Monoclinic SbNiO2F2 from first principles

The starting structure is that of SbFeO2F2 (C2/c), with Fe replaced by Ni.

VASP relaxed the atoms and the lattice in PBE+U, with PBE PAW potentials (O, F, Ni_pv, Sb), a 520 eV cutoff, Gaussian smearing of 0.05 eV, U = 6.2 eV on Ni d and 5×4×2 k-points along the computed cell's own vectors. r2SCAN was run once at that geometry, with no U, from the same starting spins. The spins are collinear and spin–orbit coupling is left out, so no moment has an orbital part. An atom's moment is the part within a sphere round it, so the atoms' moments needn't add up to the cell's. In a test, such moments on V to Ni lay typically 0.2 to 0.4 μB from measured ordered moments. In a test, a search of spin orders like the one below ended with antiparallel spins for three in four known antiferromagnets, and with parallel ones for seven in eight ferromagnets.

Computing times, on virtual CPUs of a shared Intel Xeon server
Method | k-points | Work | Runs | Total CPU time
PBE+U (VASP) | 5×4×2 | 1 cell of 24 atoms, relaxed | 19 | 13 h
r2SCAN (VASP) | 5×4×2 | 1 cell of 24 atoms, fixed geometry | 1 | 2.2 h
A total includes any relaxation, mostly from another method's geometry, and further runs for band edges, spin states, other properties or references, whose cells and meshes can differ.

A machine-learned potential finds that the relaxed structure, once disturbed, distorts and gains about 69 meV per atom or more. The atoms moved far, or the cell changed much in shape, as it relaxed. So its bonds may not be those of the starting structure. In a metal, r2SCAN tends to overstate moments. The PBE+U formation energy is against the pure elements, each relaxed by the same method but with no U on Ni. It includes the fitted corrections of Wang et al. (2021) that the Materials Project uses: −0.687 eV for each O, −0.462 eV for each F and −2.541 eV for each Ni. In a test on known compounds, such values lay typically 0.05 eV per atom from measured enthalpies, and over 0.18 in one case of ten. It doesn't show whether the crystal is stable against other compounds.

Property | Method and value
Net spin moment of the 24-atom cell | PBE+U gives 0.00 μB, r2SCAN gives 0.00 μB
Formation energy | PBE+U gives −1.927 eV/atom
Volume | PBE+U gives 13.53 Å³ per atom

In PBE+U the state given has antiparallel spins that cancel, and no gap or one of under 0.1 eV. Its spins started with sizes of 1 μB on Ni. The cell was doubled to hold this order. The crystal was first relaxed from a start with parallel spins, and two other patterns of signs were then tried at that geometry. The lower lay 23 meV per atom of Ni below the first state, so it was relaxed in its turn and is the one given. The first had parallel spins, with a net moment of 7.70 μB for this cell. An order that wasn't tried may lie lower. The relaxation kept the symmetry of the atoms and their starting spins. Any distortions of under 0.02 Å were then averaged out.

The crystal is monoclinic (C2/c). Its 24-atom cell in fractional coordinates:
a, b, c = 5.014, 5.614, 11.604 Å; α, β, γ = 96.08°, 90°, 90°
O 0.0897 0.0387 0.9053
O 0.0897 0.4613 0.0947
O 0.9103 0.9613 0.0947
O 0.9103 0.5387 0.9053
O 0.5897 0.0387 0.4053
O 0.5897 0.4613 0.5947
O 0.4103 0.9613 0.5947
O 0.4103 0.5387 0.4053
F 0.9318 0.7155 0.3209
F 0.9318 0.7845 0.6791
F 0.0682 0.2845 0.6791
F 0.0682 0.2155 0.3209
F 0.4318 0.7155 0.8209
F 0.4318 0.7845 0.1791
F 0.5682 0.2845 0.1791
F 0.5682 0.2155 0.8209
Ni 0.25 0 0.75
Ni 0.75 0.5 0.75
Ni 0.75 0 0.25
Ni 0.25 0.5 0.25
Sb 0.6676 0.75 0.5
Sb 0.3324 0.25 0.5
Sb 0.1676 0.75 0
Sb 0.8324 0.25 0

Spin moments in μB, in the same order of atoms:
PBE+U: 0.04 0.04 −0.04 −0.04 −0.04 −0.04 0.04 0.04 −0.04 −0.04 0.04 0.04 0.04 0.04 −0.04 −0.04 1.82 −1.82 −1.82 1.82 −0.10 0.10 0.10 −0.10
r2SCAN: 0.08 0.08 −0.08 −0.08 −0.08 −0.08 0.08 0.08 −0.05 −0.05 0.05 0.05 0.05 0.05 −0.05 −0.05 1.75 −1.75 −1.75 1.75 −0.15 0.15 0.15 −0.15